Computed properties of BaHfZn2 (P4/mmm)

The starting structure is that of LaHg (Pm-3m), with Hg replaced by Zn and La replaced by equal parts of Ba and Hf in one ordered arrangement.

Method
Structure relaxed by PBE in the program Quantum ESPRESSO. Relaxed separately: the machine-learned potential PET-MAD-S 1.6.

Computing times, on virtual CPUs of a shared server
Method | k-points | One run
PBE (Quantum ESPRESSO) | 11×11×5 | 74 s on 4 CPUs
PET-MAD-S 1.6 | n/a | under 1 s on 1 CPU
One run is the wall time to compute the 4-atom cell from scratch, at fixed geometry with those k-points, plus any analysis of its bands, orbitals and charges, which differs between methods.

The density of states is a broadened average over interpolated bands, and can be 20% or more from the value at the Fermi level itself. The Fermi velocity is from interpolated bands, which at times puts it 10 to 20% too low.

Structure
The crystal is tetragonal, P4/mmm (No. 123), with a = 3.503 Å, c = 7.784 Å. Its sites are Zn 2g (0, 0, 0.316); Ba 1c (1/2, 1/2, 0); Hf 1d (1/2, 1/2, 1/2).

Properties
Formation energy (eV/atom): PBE gives −0.047, PET-MAD-S 1.6 gives −0.083
Volume per atom (Å³): PBE gives 23.88, PET-MAD-S 1.6 gives 23.69
Bulk modulus (GPa): PET-MAD-S 1.6 gives 56
Density of states at E_F (states/eV per atom): PBE gives 0.66
Highest phonon at Γ (cm⁻¹): PET-MAD-S 1.6 gives 152
Mean Fermi velocity (10⁵ m/s): PBE gives 4.0

It has no band gap in PBE.

Stability
At 0 K, PBE in the program GPAW finds no imaginary vibration at the zone centre.